Relaxed structures: TlAlF4

One point defect at a time was put into TlAlF4: F vacancy (2-fold site); Al vacancy; Tl vacancy. The perfect cell has 24 atoms. Its lattice was held, and the atoms relaxed.

A neutral F vacancy (2-fold site) in TlAlF4 (I4/mcm), 24-atom cell, spin-polarized, relaxed in PBEsol (VASP):
{"group": "Cmm2", "cell": {"a": 7.196, "b": 12.703, "c": 7.196}, "sites": [["Al", "4d", 0.2492, 0, 0.0009], ["Al", "4d", 0.2499, 0, 0.5002], ["F", "2a", 0, 0, 0.0468], ["F", "2a", 0, 0, 0.4542], ["F", "2b", 0, 0.5, 0.5478], ["F", "4d", 0.2015, 0.5, 0.2498], ["F", "4d", 0.2066, 0, 0.751], ["F", "8f", 0.2409, 0.3606, 0.9996], ["F", "8f", 0.2489, 0.3598, 0.4991], ["Tl", "4e", 0, 0.252, 0.2514], ["Tl", "4e", 0, 0.2603, 0.7484]]}

A neutral Al vacancy in TlAlF4 (I4/mcm), 24-atom cell, spin-polarized, relaxed in PBEsol (VASP):
{"group": "C2/m", "cell": {"a": 7.196, "b": 12.703, "c": 7.196, "beta": 90.0}, "sites": [["Al", "2b", 0, 0.5, 0], ["Al", "2c", 0, 0, 0.5], ["Al", "2d", 0, 0.5, 0.5], ["F", "4g", 0, 0.1716, 0], ["F", "4g", 0, 0.3589, 0], ["F", "4h", 0, 0.143, 0.5], ["F", "4h", 0, 0.3595, 0.5], ["F", "4i", 0.0475, 0.5, 0.2541], ["F", "4i", 0.0543, 0, 0.7387], ["F", "4i", 0.24, 0.5, 0.9735], ["F", "4i", 0.2486, 0.5, 0.5473], ["Tl", "8j", 0.2179, 0.1649, 0.7846]]}

A neutral Tl vacancy in TlAlF4 (I4/mcm), 24-atom cell, spin-polarized, relaxed in PBEsol (VASP):
{"group": "Amm2", "cell": {"a": 7.196, "b": 7.196, "c": 12.703}, "sites": [["Al", "8f", 0.25, 0.2491, 0.7498], ["F", "4c", 0.2185, 0, 0.7774], ["F", "4c", 0.2837, 0, 0.22], ["F", "4d", 0, 0.22, 0.2414], ["F", "4e", 0.5, 0.2181, 0.7594], ["F", "8f", 0.2483, 0.1993, 0.3883], ["F", "8f", 0.266, 0.203, 0.6108], ["Tl", "2a", 0, 0, 0.4944], ["Tl", "2b", 0.5, 0, 0.0135], ["Tl", "2b", 0.5, 0, 0.5001]]}
